Relaxed structures: Li2O

The crystal structure of Li2O was changed from Fm-3m to P42/mnm, Pnnm or Pnma. The composition was held, and the atoms and the lattice relaxed within each structure's symmetry.

Li2O (Pnma), relaxed in PBEsol (VASP):
{"group": "Pnma", "cell": {"a": 5.065, "b": 3.093, "c": 5.835}, "sites": [["Li", "4c", 0.0121, 0.25, 0.8401], ["Li", "4c", 0.1416, 0.25, 0.4206], ["O", "4c", 0.2459, 0.75, 0.6007]]}
